Relaxed structures: Ga4Se3S

Biaxial strain was applied to Ga4Se3S in the (0001) plane. Positive strain is tensile. The atoms and the rest of the lattice relaxed, so that the only stress is the imposed one.

Ga4Se3S (P3m1), -1.5% biaxial strain in the (0001) plane, relaxed in r2SCAN+D3(BJ) (VASP):
{"group": "P3m1", "cell": {"a": 3.655, "c": 32.072}, "sites": [["Ga", "1a", 0, 0, 0.035], ["Ga", "1a", 0, 0, 0.4671], ["Ga", "1a", 0, 0, 0.5427], ["Ga", "1a", 0, 0, 0.9594], ["Ga", "1b", "1/3", "2/3", 0.2131], ["Ga", "1b", "1/3", "2/3", 0.2887], ["Ga", "1c", "2/3", "1/3", 0.7128], ["Ga", "1c", "2/3", "1/3", 0.7887], ["S", "1a", 0, 0, 0.6805], ["S", "1a", 0, 0, 0.8209], ["Se", "1a", 0, 0, 0.1756], ["Se", "1a", 0, 0, 0.3262], ["Se", "1b", "1/3", "2/3", 0.4296], ["Se", "1b", "1/3", "2/3", 0.5802], ["Se", "1c", "2/3", "1/3", 0.0725], ["Se", "1c", "2/3", "1/3", 0.9219]]}

Ga4Se3S (P3m1), -1.5% biaxial strain in the (0001) plane, relaxed in rev-vdW-DF2 (VASP):
{"group": "P3m1", "cell": {"a": 3.688, "c": 32.096}, "sites": [["Ga", "1a", 0, 0, 0.0356], ["Ga", "1a", 0, 0, 0.4668], ["Ga", "1a", 0, 0, 0.543], ["Ga", "1a", 0, 0, 0.9594], ["Ga", "1b", "1/3", "2/3", 0.2127], ["Ga", "1b", "1/3", "2/3", 0.2889], ["Ga", "1c", "2/3", "1/3", 0.7123], ["Ga", "1c", "2/3", "1/3", 0.7888], ["S", "1a", 0, 0, 0.6795], ["S", "1a", 0, 0, 0.8216], ["Se", "1a", 0, 0, 0.1745], ["Se", "1a", 0, 0, 0.3272], ["Se", "1b", "1/3", "2/3", 0.4285], ["Se", "1b", "1/3", "2/3", 0.5812], ["Se", "1c", "2/3", "1/3", 0.0738], ["Se", "1c", "2/3", "1/3", 0.9212]]}

Ga4Se3S (P3m1), -3% biaxial strain in the (0001) plane, relaxed in r2SCAN+D3(BJ) (VASP):
{"group": "P3m1", "cell": {"a": 3.599, "c": 32.331}, "sites": [["Ga", "1a", 0, 0, 0.0354], ["Ga", "1a", 0, 0, 0.4671], ["Ga", "1a", 0, 0, 0.542], ["Ga", "1a", 0, 0, 0.9605], ["Ga", "1b", "1/3", "2/3", 0.2129], ["Ga", "1b", "1/3", "2/3", 0.2878], ["Ga", "1c", "2/3", "1/3", 0.7132], ["Ga", "1c", "2/3", "1/3", 0.7886], ["S", "1a", 0, 0, 0.6804], ["S", "1a", 0, 0, 0.8214], ["Se", "1a", 0, 0, 0.175], ["Se", "1a", 0, 0, 0.3259], ["Se", "1b", "1/3", "2/3", 0.4291], ["Se", "1b", "1/3", "2/3", 0.58], ["Se", "1c", "2/3", "1/3", 0.0733], ["Se", "1c", "2/3", "1/3", 0.9225]]}

Ga4Se3S (P3m1), -3% biaxial strain in the (0001) plane, relaxed in rev-vdW-DF2 (VASP):
{"group": "P3m1", "cell": {"a": 3.631, "c": 32.362}, "sites": [["Ga", "1a", 0, 0, 0.035], ["Ga", "1a", 0, 0, 0.4673], ["Ga", "1a", 0, 0, 0.5428], ["Ga", "1a", 0, 0, 0.9595], ["Ga", "1b", "1/3", "2/3", 0.2131], ["Ga", "1b", "1/3", "2/3", 0.2886], ["Ga", "1c", "2/3", "1/3", 0.7127], ["Ga", "1c", "2/3", "1/3", 0.7885], ["S", "1a", 0, 0, 0.6793], ["S", "1a", 0, 0, 0.8218], ["Se", "1a", 0, 0, 0.1744], ["Se", "1a", 0, 0, 0.3273], ["Se", "1b", "1/3", "2/3", 0.4286], ["Se", "1b", "1/3", "2/3", 0.5815], ["Se", "1c", "2/3", "1/3", 0.0737], ["Se", "1c", "2/3", "1/3", 0.9209]]}

Ga4Se3S (P3m1), -4.5% biaxial strain in the (0001) plane, relaxed in r2SCAN+D3(BJ) (VASP):
{"group": "P3m1", "cell": {"a": 3.543, "c": 32.588}, "sites": [["Ga", "1a", 0, 0, 0.0349], ["Ga", "1a", 0, 0, 0.467], ["Ga", "1a", 0, 0, 0.5413], ["Ga", "1a", 0, 0, 0.9606], ["Ga", "1b", "1/3", "2/3", 0.2146], ["Ga", "1b", "1/3", "2/3", 0.2888], ["Ga", "1c", "2/3", "1/3", 0.7128], ["Ga", "1c", "2/3", "1/3", 0.7875], ["S", "1a", 0, 0, 0.6795], ["S", "1a", 0, 0, 0.8209], ["Se", "1a", 0, 0, 0.1761], ["Se", "1a", 0, 0, 0.3273], ["Se", "1b", "1/3", "2/3", 0.4286], ["Se", "1b", "1/3", "2/3", 0.5797], ["Se", "1c", "2/3", "1/3", 0.0733], ["Se", "1c", "2/3", "1/3", 0.9221]]}

Ga4Se3S (P3m1), -4.5% biaxial strain in the (0001) plane, relaxed in rev-vdW-DF2 (VASP):
{"group": "P3m1", "cell": {"a": 3.575, "c": 32.616}, "sites": [["Ga", "1a", 0, 0, 0.0347], ["Ga", "1a", 0, 0, 0.4673], ["Ga", "1a", 0, 0, 0.5421], ["Ga", "1a", 0, 0, 0.9599], ["Ga", "1b", "1/3", "2/3", 0.2137], ["Ga", "1b", "1/3", "2/3", 0.2885], ["Ga", "1c", "2/3", "1/3", 0.7131], ["Ga", "1c", "2/3", "1/3", 0.7883], ["S", "1a", 0, 0, 0.6792], ["S", "1a", 0, 0, 0.8221], ["Se", "1a", 0, 0, 0.1745], ["Se", "1a", 0, 0, 0.3277], ["Se", "1b", "1/3", "2/3", 0.4281], ["Se", "1b", "1/3", "2/3", 0.5812], ["Se", "1c", "2/3", "1/3", 0.0739], ["Se", "1c", "2/3", "1/3", 0.9207]]}

Ga4Se3S (P3m1), -4.5% biaxial strain in the (0001) plane, other dimensions held, relaxed in r2SCAN+D3(BJ) (VASP):
{"group": "P3m1", "cell": {"a": 3.543, "c": 31.838}, "sites": [["Ga", "1a", 0, 0, 0.035], ["Ga", "1a", 0, 0, 0.4669], ["Ga", "1a", 0, 0, 0.5426], ["Ga", "1a", 0, 0, 0.9593], ["Ga", "1b", "1/3", "2/3", 0.213], ["Ga", "1b", "1/3", "2/3", 0.2888], ["Ga", "1c", "2/3", "1/3", 0.7129], ["Ga", "1c", "2/3", "1/3", 0.789], ["S", "1a", 0, 0, 0.6789], ["S", "1a", 0, 0, 0.8229], ["Se", "1a", 0, 0, 0.1739], ["Se", "1a", 0, 0, 0.328], ["Se", "1b", "1/3", "2/3", 0.4277], ["Se", "1b", "1/3", "2/3", 0.5818], ["Se", "1c", "2/3", "1/3", 0.0742], ["Se", "1c", "2/3", "1/3", 0.9201]]}

Ga4Se3S (P3m1), -4.5% biaxial strain in the (0001) plane, other dimensions held, relaxed in rev-vdW-DF2 (VASP):
{"group": "P3m1", "cell": {"a": 3.575, "c": 31.818}, "sites": [["Ga", "1a", 0, 0, 0.0354], ["Ga", "1a", 0, 0, 0.4667], ["Ga", "1a", 0, 0, 0.5431], ["Ga", "1a", 0, 0, 0.9591], ["Ga", "1b", "1/3", "2/3", 0.2128], ["Ga", "1b", "1/3", "2/3", 0.2892], ["Ga", "1c", "2/3", "1/3", 0.7122], ["Ga", "1c", "2/3", "1/3", 0.7889], ["S", "1a", 0, 0, 0.6777], ["S", "1a", 0, 0, 0.8234], ["Se", "1a", 0, 0, 0.1729], ["Se", "1a", 0, 0, 0.3291], ["Se", "1b", "1/3", "2/3", 0.4268], ["Se", "1b", "1/3", "2/3", 0.583], ["Se", "1c", "2/3", "1/3", 0.0754], ["Se", "1c", "2/3", "1/3", 0.9192]]}
